Crystal record: MnNi2Zn (I4/mmm)

The starting structure is a calculated one from the Open Quantum Materials Database.

How was it computed?
PBEsol: plane-wave DFT (our DFT code), gave the structure
HSE06: hybrid DFT (our DFT code), at the PBEsol geometry
PET-OMat-S: machine-learned potential, relaxed for itself
HLE17: meta-GGA DFT (VASP), at the PBEsol geometry

Computing times, on virtual CPUs of a shared AMD EPYC server
Method | k-points | One run
PBEsol (our DFT code) | 12×12×12 | 59 s on 1 CPU
HLE17 (VASP) | 12×12×12 | not given
r2SCAN (VASP) | 12×12×12 | not given
HSE06 (our DFT code) | 11×11×11 | 46 s on 12 CPUs
HSE12s (our DFT code) | 11×11×11 | 76 s on 12 CPUs
PET-OMat-S | n/a | under 1 s on 1 CPU
PBEsol+DMFT (w2dynamics) | 10×10×10 | not given
One run is the wall time to compute the 4-atom cell from scratch, at fixed geometry with those k-points, plus any analysis of its bands, orbitals and charges, which differs between methods. DMFT's k-points and times are for primitive cells, which can have fewer atoms, and one run covers its bands and all the iterations of its loop.

The formation energy's elemental references include antiferromagnetic fcc Mn. HSE06 tends to make a metal's bands too wide and its moments too large, so a GGA is often nearer to measurement. HLE17 is the meta-GGA TPSS with its exchange raised by a quarter and its correlation halved, for band gaps. The density of states is a broadened average over interpolated bands, and can be 20% or more from the value at the Fermi level itself. Bulk MnNi2Zn was computed with parallel spins. At its relaxed geometry under PBEsol, one antiparallel start ends about 20 meV per magnetic atom higher, and no other order was tried. A review of the runs doubts the density of states and spin moment per atom from HSE12s (our DFT code), as the run may have ended in a false, metastable or unconverged electronic or spin state.

Where are the atoms?
The crystal is tetragonal (I4/mmm). Its primitive cell in POSCAR format:
MnNi2Zn
1.0
-1.8692 1.8692 3.2748
1.8692 -1.8692 3.2748
1.8692 1.8692 -3.2748
Mn Ni Zn
1 2 1
Direct
0 0 0
0.75 0.25 0.5
0.25 0.75 0.5
0.5 0.5 0

What does the calculation predict?
Property | Method and value
Formation energy (eV/atom) | PBEsol gives −0.150, PET-OMat-S gives −0.196
Spin moment per atom (μB) | PBEsol gives 1.00, HSE06 gives 1.18, HLE17 gives 1.12
Volume per atom (Å³) | PBEsol gives 11.44, PET-OMat-S gives 11.95
Bulk modulus (GPa) | PBEsol gives 174, PET-OMat-S gives 144
Density of states at E_F (states/eV per atom) | PBEsol gives 0.49, HSE06 gives 0.28, HLE17 gives 0.33
Shear modulus (GPa) | PBEsol gives 72, PET-OMat-S gives 61
Debye temperature from elasticity (K) | PBEsol gives 428, PET-OMat-S gives 395

It has no band gap in PBEsol, and the states at the Fermi level are mainly Ni d and Mn d. It has none in HSE06 or HSE12s either. Dynamical mean-field theory (PBEsol+DMFT in w2dynamics; U = 6 eV and J = 0.76 eV on Mn d; U = 8.5 eV and J = 0.93 eV on Ni d) describes the paramagnet at 600 K. Such results depend on U and J. The paramagnet is a bad metal, in which d electrons of Mn scatter too strongly to form quasiparticles, so it has no mass enhancement. It has unscreened d moments of up to 3.3 μB.

What is known of its stability?
At 0 K, PBEsol finds no imaginary vibration at the zone centre.